Trigonal SrBiAsS6 from first principles

SrBiAsS6 was derived from SrBi2O6 (P-31m) by replacing O by S, then replacing 50% of the Bi by As in an ordered pattern.

Method
HSE06: hybrid DFT (VASP), gave the structure
r2SCAN: meta-GGA DFT (VASP), relaxed for itself
PET-OMAD-S: machine-learned potential, relaxed for itself
r2SCAN+D3(BJ): meta-GGA DFT (VASP), relaxed for itself

Computing times, on virtual CPUs of a shared Intel Xeon server
Method | k-points | One run
HSE06 (VASP) | 3×3×3 | 5.9 min on 16 CPUs
r2SCAN (VASP) | 5×5×5 | 5.1 min on 1 CPU
r2SCAN+D3(BJ) (VASP) | 5×5×5 | 3.5 min on 2 CPUs
TM (VASP) | 5×5×5 | 2.7 min on 2 CPUs
HSE12 (VASP) | 3×3×3 | 7.1 min on 8 CPUs
PET-OMAD-S | n/a | under 1 s on 1 CPU
One run is the wall time to compute the 9-atom cell from scratch, at fixed geometry with those k-points, plus any analysis of its bands, orbitals and charges, which differs between methods. Semilocal runs correct the energies, forces and stresses of HSE06 (VASP) and HSE12 (VASP) for a coarse k-mesh, and a single run's time leaves them out.

A machine-learned potential finds that this structure, once disturbed, distorts and gains at least 252 meV per atom. Spin-orbit coupling is left out of the properties listed below, though the crystal holds Bi. The formation energy's elemental references include the S8 molecule. The HSE06 k-mesh is coarse, which can put its gap about 0.05 eV off.

Properties
Band gap (eV): HSE06 gives 0.80, r2SCAN gives 0.24, r2SCAN+D3(BJ) gives 0.23
Formation energy (eV/atom): HSE06 gives −0.264, r2SCAN gives −0.375, PET-OMAD-S gives −0.320, r2SCAN+D3(BJ) gives −0.445
Volume per atom (Å³): HSE06 gives 25.65, r2SCAN gives 25.90, PET-OMAD-S gives 25.16, r2SCAN+D3(BJ) gives 25.37
Bulk modulus (GPa): PET-OMAD-S gives 44

In HSE06 the conduction edge is mainly S p and Bi s.

Stability
At 0 K, PET-OMAD-S finds no imaginary vibration in a supercell of 72 atoms.

Structure
{"space_group": "P312 (No. 149)", "abc_angstrom": [6.382, 6.382, 6.543], "angles": [90, 90, 120], "sites": [["S", "6l", 0.0297, 0.3934, 0.2785], ["Sr", "1a", 0, 0, 0], ["As", "1d", 0.3333, 0.6667, 0.5], ["Bi", "1f", 0.6667, 0.3333, 0.5]]}